Crystal record: Zr2Ni3 (Cmce)

This crystal was built from Sc2Ni3 (Cmce) by replacing Sc by Zr.

Our DFT code relaxed the cell in r2SCAN, with our DFT code's soft PAW datasets, plane waves to 500 eV, Gaussian smearing of 0.1 eV. A copy was also relaxed with the hybrid HSE06 (our DFT code) and PBEsol (our DFT code).

Computing times, on virtual CPUs of a shared AMD EPYC server
Method | k-points | One run
r2SCAN (our DFT code) | 7×7×4 | 67 s on 1 CPU
r2SCAN (VASP) | 7×7×4 | not given
PBEsol (our DFT code) | 7×7×4 | 42 s on 1 CPU
OFR2 (VASP) | 7×7×4 | not given
r2SCAN+rVV10 (our DFT code) | 7×7×4 | 37 s on 1 CPU
HSE06 (our DFT code) | 7×7×4 | 74 s on 6 CPUs
One run is the wall time to compute the 10-atom cell from scratch, at fixed geometry with those k-points, plus any analysis of its bands, orbitals and charges, which differs between methods.

The properties listed below are for a state with no moment on Ni. HSE06 tends to make a metal's bands too wide and its moments too large, so a GGA is often nearer to measurement. The density of states is a broadened average over interpolated bands, and can be 20% or more from the value at the Fermi level itself.

The crystal is orthorhombic (Cmce). Its primitive cell in JSON:
{"lattice_angstrom": [[2.4716, -4.2727, 0.0], [2.4716, 4.2727, 0.0], [0.0, 0.0, 7.1877]], "species": ["Zr", "Zr", "Zr", "Zr", "Ni", "Ni", "Ni", "Ni", "Ni", "Ni"], "fractional": [[0.3397, 0.6603, 0.9015], [0.6603, 0.3397, 0.0985], [0.1603, 0.8397, 0.4015], [0.8397, 0.1603, 0.5985], [0.5, 0.5, 0.5], [0.0, 0.0, 0.0], [0.3501, 0.1499, 0.75], [0.6499, 0.8501, 0.25], [0.1499, 0.3501, 0.25], [0.8501, 0.6499, 0.75]]}

At 0 K, PBEsol finds no imaginary vibration at the zone centre, though the machine-learned potential SevenNet-0 finds it unstable, with imaginary vibration at the zone centre (down to 68i cm⁻¹).

Formation energy (eV/atom): r2SCAN gives −0.377, HSE06 gives −0.316, PBEsol gives −0.415
Volume per atom (Å³): r2SCAN gives 15.18, HSE06 gives 15.13, PBEsol gives 14.88
Bulk modulus (GPa): r2SCAN gives 162, HSE06 gives 159, PBEsol gives 167
Density of states at E_F (states/eV per atom): r2SCAN gives 1.04, HSE06 gives 0.77, PBEsol gives 1.08

It has no band gap in r2SCAN, and the states at the Fermi level are mainly Zr d and Ni d. It has none in HSE06 either.